Relaxed structures: K6CdTe4

One point defect at a time was put into K6CdTe4: K vacancy (9-fold site); Cd vacancy. The perfect cell has 44 atoms. Its lattice was held, and the atoms relaxed.

K6CdTe4 (P63mc), relaxed in r2SCAN (VASP):
{"group": "P6_3mc", "cell": {"a": 11.101, "c": 8.374}, "sites": [["Cd", "2b", "1/3", "2/3", 0.2998], ["K", "6c", 0.0472, 0.5236, 0.679], ["K", "6c", 0.1496, 0.2992, 0.9972], ["Te", "2b", "1/3", "2/3", 0.9542], ["Te", "6c", 0.1907, 0.3814, 0.4043]]}

K6CdTe4 (P63mc), relaxed in PBEsol (GPAW):
{"group": "P6_3mc", "cell": {"a": 10.97, "c": 8.236}, "sites": [["Cd", "2b", "1/3", "2/3", 0.3007], ["K", "6c", 0.0469, 0.5234, 0.6793], ["K", "6c", 0.1498, 0.2995, 0.996], ["Te", "2b", "1/3", "2/3", 0.9543], ["Te", "6c", 0.1909, 0.3817, 0.4049]]}

A neutral K vacancy (9-fold site) in K6CdTe4 (P63mc), 44-atom cell, spin-polarized, relaxed in r2SCAN (VASP):
43
Lattice="11.1014 0 0 -5.5507 9.6141 0 0 0 16.7486" pbc="T T T"
Te 0.114 6.343 0.268
Te 7.842 1.882 0.668
Te 3.133 1.825 0.875
Te 5.537 5.988 0.875
Cd 5.485 3.242 1.582
K -2.404 5.243 2.568
K -0.193 9.075 2.568
K 2.392 5.029 2.667
K 8.536 1.481 4.049
K 2.437 1.419 4.244
K 5.54 6.794 4.244
Te 5.503 3.232 4.543
Te -0.059 3.686 4.964
Te 2.329 7.823 4.964
Te -2.397 7.794 5.14
Cd -0.005 6.412 5.865
K 5.568 0.466 6.85
K 7.931 4.56 6.85
K 3.135 4.6 6.88
K 0.016 2.826 8.394
K 3.111 8.187 8.394
K -2.958 8.117 8.599
Te 0.101 6.351 8.764
Te 3.211 1.83 9.171
Te 7.942 1.824 9.248
Te 5.572 5.918 9.171
Cd 5.562 3.198 10.089
K -2.333 4.926 11.044
K 0.118 9.171 11.044
K 2.456 4.991 11.092
K 2.511 1.391 12.603
K 5.602 6.744 12.603
K 8.527 1.486 12.845
Te 5.516 3.224 12.987
Te -2.274 7.723 13.144
Te 0.045 3.624 13.333
Te 2.435 7.763 13.333
Cd 0.055 6.378 14.122
K 3.145 4.594 15.325
K 5.273 0.222 15.367
K 7.995 4.937 15.367
K -0.012 2.789 16.747
K 3.129 8.23 16.747

A neutral K vacancy (9-fold site) in K6CdTe4 (P63mc), 44-atom cell, spin-polarized, relaxed in PBEsol (GPAW):
43
Lattice="10.9703 0 0 -5.4851 9.5005 0 0 0 16.4725" pbc="T T T"
K -0.012 2.762 0.016
K 3.087 8.129 0.016
Te 0.117 6.266 0.256
Te 7.741 1.864 0.637
Te 3.099 1.798 0.855
Te 5.478 5.918 0.855
Cd 5.419 3.205 1.554
K -2.38 5.189 2.523
K -0.199 8.967 2.523
K 2.372 4.964 2.618
K 8.424 1.47 3.98
K 2.41 1.406 4.184
K 5.472 6.71 4.184
Te 5.435 3.196 4.464
Te -0.062 3.648 4.873
Te 2.295 7.73 4.873
Te -2.371 7.702 5.064
Cd -0.006 6.337 5.763
K 5.5 0.461 6.733
K 7.836 4.506 6.733
K 3.096 4.546 6.763
K 0.015 2.797 8.265
K 3.07 8.089 8.265
K -2.917 8.018 8.486
Te 0.101 6.275 8.621
Te 3.176 1.811 9.016
Te 5.504 5.845 9.016
Te 7.845 1.805 9.095
Cd 5.496 3.161 9.917
K -2.311 4.858 10.86
K 2.431 4.93 10.908
K 0.122 9.073 10.86
K 2.488 1.377 12.409
K 5.537 6.658 12.409
K 8.426 1.469 12.658
Te 5.456 3.184 12.775
Te -2.241 7.627 12.905
Te 0.046 3.582 13.108
Te 2.406 7.67 13.108
Cd 0.057 6.301 13.873
K 5.213 0.212 15.108
K 3.11 4.538 15.076
K 7.908 4.88 15.108

A neutral Cd vacancy in K6CdTe4 (P63mc), 44-atom cell, spin-polarized, relaxed in r2SCAN (VASP):
{"group": "P3m1", "cell": {"a": 11.101, "c": 16.749}, "sites": [["Cd", "1b", "1/3", "2/3", 0.8492], ["Cd", "1c", "2/3", "1/3", 0.1018], ["Cd", "1c", "2/3", "1/3", 0.5991], ["K", "3d", 0.0433, 0.5217, 0.6589], ["K", "3d", 0.0499, 0.525, 0.1629], ["K", "3d", 0.1465, 0.2931, 0.502], ["K", "3d", 0.1495, 0.299, 0.0008], ["K", "3d", 0.2975, 0.1488, 0.2529], ["K", "3d", 0.2999, 0.1499, 0.7515], ["K", "3d", 0.5185, 0.037, 0.4085], ["K", "3d", 0.524, 0.0479, 0.9112], ["Te", "1b", "1/3", "2/3", 0.0218], ["Te", "1b", "1/3", "2/3", 0.5157], ["Te", "1c", "2/3", "1/3", 0.2737], ["Te", "1c", "2/3", "1/3", 0.7728], ["Te", "3d", 0.1904, 0.3808, 0.3012], ["Te", "3d", 0.1912, 0.3824, 0.7957], ["Te", "3d", 0.3812, 0.1906, 0.0482], ["Te", "3d", 0.3821, 0.191, 0.5478]]}

A neutral Cd vacancy in K6CdTe4 (P63mc), 44-atom cell, spin-polarized, relaxed in PBEsol (GPAW):
{"group": "P3m1", "cell": {"a": 10.97, "c": 16.473}, "sites": [["Cd", "1b", "1/3", "2/3", 0.8489], ["Cd", "1c", "2/3", "1/3", 0.1018], ["Cd", "1c", "2/3", "1/3", 0.5989], ["K", "3d", 0.0466, 0.5233, 0.6576], ["K", "3d", 0.0483, 0.5241, 0.1628], ["K", "3d", 0.147, 0.294, 0.5022], ["K", "3d", 0.1497, 0.2993, 0.002], ["K", "3d", 0.2955, 0.1478, 0.2549], ["K", "3d", 0.3007, 0.1504, 0.7516], ["K", "3d", 0.5178, 0.0357, 0.4085], ["K", "3d", 0.5239, 0.0478, 0.911], ["Te", "1b", "1/3", "2/3", 0.0219], ["Te", "1b", "1/3", "2/3", 0.5118], ["Te", "1c", "2/3", "1/3", 0.274], ["Te", "1c", "2/3", "1/3", 0.7728], ["Te", "3d", 0.1913, 0.3827, 0.7958], ["Te", "3d", 0.1927, 0.3853, 0.3011], ["Te", "3d", 0.3816, 0.1908, 0.0485], ["Te", "3d", 0.3825, 0.1912, 0.5472]]}
